SnSiSe4 (P21/c)

This crystal was modelled from SnGeSe4 (P21/c; itself made from SnO2 by substitution) by replacing Ge by Si.

Structure relaxed by PBEsol in the program VASP. Also run on that structure: r2SCAN (VASP). Relaxed separately: the machine-learned potential MACE-MPA-0.

Computing times, on virtual CPUs of a shared server
Method | k-points | One run
PBEsol (VASP) | 5×5×5 | 3 min on 2 CPUs
r2SCAN (VASP) | 5×5×5 | 4.6 min on 2 CPUs
MACE-MPA-0 | n/a | under 1 s on 1 CPU
One run is the wall time to compute the 12-atom cell from scratch, at fixed geometry with those k-points, plus any analysis of its bands, orbitals and charges, which differs between methods.

A machine-learned potential finds that this structure, once disturbed, distorts and gains at least 145 meV per atom. The density of states is a broadened average over interpolated bands, and can be 20% or more from the value at the Fermi level itself.

The crystal is monoclinic (P21/c). Its primitive cell in POSCAR format:
SnSiSe4
1.0
0 6.1725 -0.1515
-6.9414 0 0
0 0.494 6.4589
Si Se Sn
2 8 2
Direct
0.5 0.5 0
0.5 0 0.5
0.1329 0.8963 0.4105
0.8671 0.3963 0.0895
0.4075 0.1713 0.8176
0.5925 0.6713 0.6824
0.4075 0.3287 0.3176
0.5925 0.8287 0.1824
0.1329 0.6037 0.9105
0.8671 0.1037 0.5895
0 0.5 0.5
0 0 0

Property | PBEsol | MACE-MPA-0 | r2SCAN
Formation energy (eV/atom) | −0.154 | −0.134 | n/a
Volume per atom (Å³) | 23.10 | 24.57 | n/a
Bulk modulus (GPa) | n/a | 40 | n/a
Density of states within 0.4 eV of E_F (states/eV per atom) | 0.25 | n/a | 0.20

It has no band gap in PBEsol, and the states at the Fermi level are mainly Se p.

At 0 K, MACE-MPA-0 finds it unstable, with imaginary vibration at the zone centre (down to 178i cm⁻¹).